Relaxed structures: RhCo5Al6

In RhCo5Al6, every Co atom was replaced by Ti, Ni or Ir. Each began in the structure of RhCo5Al6, and the atoms and the lattice relaxed within its symmetry.

RhCo5Al6 (P4/mmm), relaxed in LDA (SIESTA):
{"group": "P4/mmm", "cell": {"a": 2.828, "c": 16.904}, "sites": [["Al", "2g", 0, 0, 0.0915], ["Al", "2g", 0, 0, 0.2545], ["Al", "2g", 0, 0, 0.4181], ["Co", "1d", 0.5, 0.5, 0.5], ["Co", "2h", 0.5, 0.5, 0.1723], ["Co", "2h", 0.5, 0.5, 0.3361], ["Rh", "1c", 0.5, 0.5, 0]]}

RhTi5Al6 (P4/mmm), relaxed in r2SCAN (VASP):
{"group": "P4/mmm", "cell": {"a": 2.848, "c": 23.182}, "sites": [["Al", "2g", 0, 0, 0.0675], ["Al", "2g", 0, 0, 0.24], ["Al", "2g", 0, 0, 0.4134], ["Rh", "1c", 0.5, 0.5, 0], ["Ti", "1d", 0.5, 0.5, 0.5], ["Ti", "2h", 0.5, 0.5, 0.1533], ["Ti", "2h", 0.5, 0.5, 0.3271]]}

RhTi5Al6 (P4/mmm), relaxed in LDA (SIESTA):
{"group": "P4/mmm", "cell": {"a": 2.808, "c": 22.918}, "sites": [["Al", "2g", 0, 0, 0.0686], ["Al", "2g", 0, 0, 0.2408], ["Al", "2g", 0, 0, 0.4137], ["Rh", "1c", 0.5, 0.5, 0], ["Ti", "1d", 0.5, 0.5, 0.5], ["Ti", "2h", 0.5, 0.5, 0.1548], ["Ti", "2h", 0.5, 0.5, 0.3276]]}

RhNi5Al6 (P4/mmm), relaxed in r2SCAN (VASP):
{"group": "P4/mmm", "cell": {"a": 2.886, "c": 17.277}, "sites": [["Al", "2g", 0, 0, 0.0898], ["Al", "2g", 0, 0, 0.254], ["Al", "2g", 0, 0, 0.4179], ["Ni", "1d", 0.5, 0.5, 0.5], ["Ni", "2h", 0.5, 0.5, 0.1716], ["Ni", "2h", 0.5, 0.5, 0.3361], ["Rh", "1c", 0.5, 0.5, 0]]}

RhNi5Al6 (P4/mmm), relaxed in LDA (SIESTA):
{"group": "P4/mmm", "cell": {"a": 2.857, "c": 17.122}, "sites": [["Al", "2g", 0, 0, 0.0901], ["Al", "2g", 0, 0, 0.2542], ["Al", "2g", 0, 0, 0.418], ["Ni", "1d", 0.5, 0.5, 0.5], ["Ni", "2h", 0.5, 0.5, 0.172], ["Ni", "2h", 0.5, 0.5, 0.3362], ["Rh", "1c", 0.5, 0.5, 0]]}

RhIr5Al6 (P4/mmm), relaxed in r2SCAN (VASP):
{"group": "P4/mmm", "cell": {"a": 2.99, "c": 17.959}, "sites": [["Al", "2g", 0, 0, 0.0817], ["Al", "2g", 0, 0, 0.2491], ["Al", "2g", 0, 0, 0.4164], ["Ir", "1d", 0.5, 0.5, 0.5], ["Ir", "2h", 0.5, 0.5, 0.1661], ["Ir", "2h", 0.5, 0.5, 0.3331], ["Rh", "1c", 0.5, 0.5, 0]]}

RhIr5Al6 (P4/mmm), relaxed in LDA (SIESTA):
{"group": "P4/mmm", "cell": {"a": 2.968, "c": 17.823}, "sites": [["Al", "2g", 0, 0, 0.0815], ["Al", "2g", 0, 0, 0.2492], ["Al", "2g", 0, 0, 0.4165], ["Ir", "1d", 0.5, 0.5, 0.5], ["Ir", "2h", 0.5, 0.5, 0.1661], ["Ir", "2h", 0.5, 0.5, 0.3331], ["Rh", "1c", 0.5, 0.5, 0]]}

RhIr5Al6 (P4/mmm), held on the lattice of RhCo5Al6, relaxed in PBEsol (VASP):
{"group": "P4/mmm", "cell": {"a": 2.854, "c": 17.064}, "sites": [["Al", "2g", 0, 0, 0.0807], ["Al", "2g", 0, 0, 0.2486], ["Al", "2g", 0, 0, 0.4162], ["Ir", "1d", 0.5, 0.5, 0.5], ["Ir", "2h", 0.5, 0.5, 0.1653], ["Ir", "2h", 0.5, 0.5, 0.3327], ["Rh", "1c", 0.5, 0.5, 0]]}

RhIr5Al6 (P4/mmm), held on the lattice of RhCo5Al6, relaxed in r2SCAN (VASP):
{"group": "P4/mmm", "cell": {"a": 2.853, "c": 17.079}, "sites": [["Al", "2g", 0, 0, 0.0809], ["Al", "2g", 0, 0, 0.2487], ["Al", "2g", 0, 0, 0.4162], ["Ir", "1d", 0.5, 0.5, 0.5], ["Ir", "2h", 0.5, 0.5, 0.1655], ["Ir", "2h", 0.5, 0.5, 0.3328], ["Rh", "1c", 0.5, 0.5, 0]]}

RhIr5Al6 (P4/mmm), held on the lattice of RhCo5Al6, relaxed in LDA (SIESTA):
{"group": "P4/mmm", "cell": {"a": 2.828, "c": 16.907}, "sites": [["Al", "2g", 0, 0, 0.0806], ["Al", "2g", 0, 0, 0.2486], ["Al", "2g", 0, 0, 0.4162], ["Ir", "1d", 0.5, 0.5, 0.5], ["Ir", "2h", 0.5, 0.5, 0.1654], ["Ir", "2h", 0.5, 0.5, 0.3327], ["Rh", "1c", 0.5, 0.5, 0]]}
